Relaxed structures: InGaPAs

In InGaPAs, every Ga atom was replaced by B or Al. Each began in the structure of InGaPAs, and the atoms and the lattice relaxed within its symmetry.

InAlPAs (P3m1), held on the lattice of InGaPAs, relaxed in PBEsol (VASP):
{"group": "P3m1", "cell": {"a": 4.069, "c": 6.703}, "sites": [["Al", "1a", 0, 0, 0.0063], ["As", "1b", "1/3", "2/3", 0.8883], ["In", "1b", "1/3", "2/3", 0.4957], ["P", "1a", 0, 0, 0.3596]]}
